Relaxed structures: Ti2AlN

In Ti2AlN, one Al atom in 8 was replaced by In or Pb. All runs used one cell of 32 atoms, in which the atoms and the lattice relaxed.

In substituting for Al in Ti2AlN (P63/mmc), 1 in 8, relaxed in PBE (VASP):
{"group": "P-6m2", "cell": {"a": 6.012, "c": 13.703}, "sites": [["Al", "1e", "2/3", "1/3", 0], ["Al", "3j", 0.1663, 0.3326, 0], ["Al", "3k", 0.0013, 0.5006, 0.5], ["In", "1b", 0, 0, 0.5], ["N", "2h", "1/3", "2/3", 0.2478], ["N", "6n", 0.3338, 0.1669, 0.2485], ["Ti", "2g", 0, 0, 0.1639], ["Ti", "2i", "2/3", "1/3", 0.3339], ["Ti", "6n", 0.168, 0.3361, 0.3323], ["Ti", "6n", 0.5003, 0.0005, 0.1633]]}

Pb substituting for Al in Ti2AlN (P63/mmc), 1 in 8, relaxed in PBE (VASP):
{"group": "P-6m2", "cell": {"a": 6.019, "c": 13.722}, "sites": [["Al", "1e", "2/3", "1/3", 0], ["Al", "3j", 0.1665, 0.3329, 0], ["Al", "3k", 0.0009, 0.5004, 0.5], ["N", "2h", "1/3", "2/3", 0.2471], ["N", "6n", 0.3336, 0.1668, 0.2481], ["Pb", "1b", 0, 0, 0.5], ["Ti", "2g", 0, 0, 0.1637], ["Ti", "2i", "2/3", "1/3", 0.334], ["Ti", "6n", 0.1686, 0.3372, 0.332], ["Ti", "6n", 0.5004, 0.0007, 0.1633]]}
